Crystal record: SrSnTi2Se6 (P4/mmm)

This crystal was modelled from PbSnZr2O6 (P4/mmm; itself made from PbZrO3 by substitution) by replacing Pb by Sr, then replacing Zr by Ti, then replacing O by Se.

We optimised the atoms and lattice with plane-wave PBE in VASP, keeping the symmetry. For comparison we relaxed it with the machine-learned potential MACE-MPA-0.

Computing times, on virtual CPUs of a shared server
Method | k-points | One run
PBE (VASP) | 7×7×3 | 1.7 min on 4 CPUs
r2SCAN (VASP) | 7×7×3 | 5 min on 4 CPUs
MACE-MPA-0 | n/a | under 1 s on 1 CPU
One run is the wall time to compute the 10-atom cell from scratch, at fixed geometry with those k-points, plus any analysis of its bands, orbitals and charges, which differs between methods.

A machine-learned potential finds that this structure, once disturbed, distorts and gains at least 182 meV per atom. The density of states is a broadened average over interpolated bands, and can be 20% or more from the value at the Fermi level itself.

The crystal is tetragonal (P4/mmm). Its primitive cell in fractional coordinates:
a, b, c = 5.01, 5.01, 10.02 Å; α, β, γ = 90°, 90°, 90°
Se 0.5 0 0.7562
Se 0 0 0
Se 0 0.5 0.7562
Se 0.5 0 0.2438
Se 0 0 0.5
Se 0 0.5 0.2438
Ti 0 0 0.7503
Ti 0 0 0.2497
Sn 0.5 0.5 0
Sr 0.5 0.5 0.5

Property | PBE | MACE-MPA-0
Formation energy (eV/atom) | −0.888 | −0.916
Volume per atom (Å³) | 25.15 | 24.71
Density of states at E_F (states/eV per atom) | 0.38 | n/a

It has no band gap in PBE, and the states at the Fermi level are mainly Se p and Ti d. With 9×9×4 k-points in place of 7×7×3, PBE gives a density of states at E_F of 0.43 states/eV per atom.

At 0 K, MACE-MPA-0 finds it unstable, with imaginary vibration at the zone centre (down to 112i cm⁻¹).